La4RhCu3 (Pmm2)

The starting structure is a calculated one from the Alexandria database (agm006105341).

The geometry is from PBEsol (420 eV cutoff) under symmetry constraints. Values from the hybrid HSE06, the machine-learned potential PET-MAD-S 1.6 and r2SCAN follow a separate relaxation.

Computing times, on virtual CPUs of a shared AMD EPYC server
Method | k-points | One run
PBEsol | 9×8×4 | 1.8 min on 1 CPU
r2SCAN | 9×8×4 | 94 s on 1 CPU
HSE06 | 7×7×3 | 78 s on 6 CPUs
HSEsol | 7×7×3 | 2.7 min on 4 CPUs
PET-MAD-S 1.6 | n/a | under 1 s on 1 CPU
PBEsol+DMFT (w2dynamics) | 10×8×4 | not given
One run is the wall time to compute the 8-atom cell from scratch, at fixed geometry with those k-points, plus any analysis of its bands, orbitals and charges, which differs between methods. DMFT's k-points and times are for primitive cells, which can have fewer atoms, and one run covers its bands and all the iterations of its loop.

HSE06 tends to make a metal's bands too wide and its moments too large, so a GGA is often nearer to measurement. The density of states is a broadened average over interpolated bands, and can be 20% or more from the value at the Fermi level itself.

The crystal is orthorhombic (Pmm2). Its primitive cell in POSCAR format:
La4RhCu3
1.0
3.9494 0 0
0 4.4706 0
0 0 10.6776
Cu Rh La
3 1 4
Direct
0 0.5 0.5807
0.5 0 0.2088
0.5 0.5 0.0812
0 0 0.7342
0 0 0.999
0 0.5 0.2882
0.5 0 0.5167
0.5 0.5 0.7868

Property | Method and value
Formation energy (eV/atom) | PBEsol gives −0.267, HSE06 gives −0.362, PET-MAD-S 1.6 gives −0.342, r2SCAN gives −0.319
Volume per atom (Å³) | PBEsol gives 23.57, HSE06 gives 25.29, PET-MAD-S 1.6 gives 24.13, r2SCAN gives 24.78
Bulk modulus (GPa) | PBEsol gives 57, HSE06 gives 53, r2SCAN gives 55
Density of states at E_F (states/eV per atom) | PBEsol gives 0.96, HSE06 gives 0.69, r2SCAN gives 0.87
Shear modulus (GPa) | PBEsol gives 14, HSE06 gives 14, r2SCAN gives 11
Debye temperature from elasticity (K) | PBEsol gives 158, HSE06 gives 162, r2SCAN gives 141

It has no band gap in PBEsol. It has none in HSE06 or HSEsol either. Dynamical mean-field theory (PBEsol+DMFT in w2dynamics; U = 4.5 eV and J = 0.67 eV on Rh d; no 4f states) describes the paramagnet at 600 K. Such results depend on U and J. The paramagnet is a Fermi liquid. It has a mass enhancement of 1.0 and no large unscreened d moment.

At 0 K, PBEsol finds no imaginary vibration at the zone centre, though PET-MAD-S 1.6 finds almost no stiffness against one strain.